Ti3Ir2Cu (P-3m1)

Ti3Ir2Cu was built from Ti3Co2Cu (P-3m1; itself made from TiCo by substitution) by replacing Co by Ni, then replacing Ni by Ir.

Method
We optimised the atoms and lattice with plane-wave r2SCAN in VASP, keeping the symmetry. We then ran RPA@r2SCAN (VASP) on the result. For comparison we relaxed it with PBEsol (GPAW) and the machine-learned potential MACE-MPA-0.

Computing times, on virtual CPUs of a shared Intel Xeon server
Method | k-points | One run
r2SCAN (VASP) | 11×11×8 | not given
r2SCAN (GPAW) | 11×11×8 | 2.6 min on 8 CPUs
PBEsol (GPAW) | 11×11×8 | 2 min on 4 CPUs
MVS (VASP) | 11×11×8 | not given
r2SCAN+rVV10 (VASP) | 11×11×8 | not given
RPA@r2SCAN (VASP) | n/a | not given
MACE-MPA-0 | n/a | under 1 s on 1 CPU
One run is the wall time to compute the 6-atom cell from scratch, at fixed geometry with those k-points, plus any analysis of its bands, orbitals and charges, which differs between methods. The RPA's time for a cell covers about twenty starts of its program, on the primitive cell and several k-meshes, which count as one run.

A machine-learned potential finds that this structure, once disturbed, distorts and gains at least 6 meV per atom. The RPA's numerical error is about 5 meV per atom in a crystal with a clear gap and 15 in one without, or at times three times that, so it doesn't resolve smaller differences. The density of states is a broadened average over interpolated bands, and can be 20% or more from the value at the Fermi level itself.

Properties
Method | Formation energy (eV/atom) | Volume per atom (Å³) | Density of states at E_F (states/eV per atom)
r2SCAN | −0.725 | 14.70 | 0.72
PBEsol | −0.626 | 14.40 | 0.79
RPA@r2SCAN | −0.661 | n/a | n/a
MACE-MPA-0 | −0.633 | 14.90 | n/a

It has no band gap in r2SCAN, and the states at the Fermi level are mainly Ti d and Ir d.

Stability
At 0 K, MACE-MPA-0 finds it unstable, with imaginary vibration at the zone centre (down to 79i cm⁻¹).

Structure
data_Ti3Ir2Cu
_symmetry_space_group_name_H-M 'P-3m1'
_symmetry_Int_Tables_number 164
_cell_length_a 4.358
_cell_length_b 4.358
_cell_length_c 5.365
_cell_angle_alpha 90
_cell_angle_beta 90
_cell_angle_gamma 120
loop_
_atom_site_label
_atom_site_fract_x
_atom_site_fract_y
_atom_site_fract_z
Ti1 0.3333 0.6667 0.1624
Ti2 0 0 0.5
Ir1 0.6667 0.3333 0.3284
Cu1 0 0 0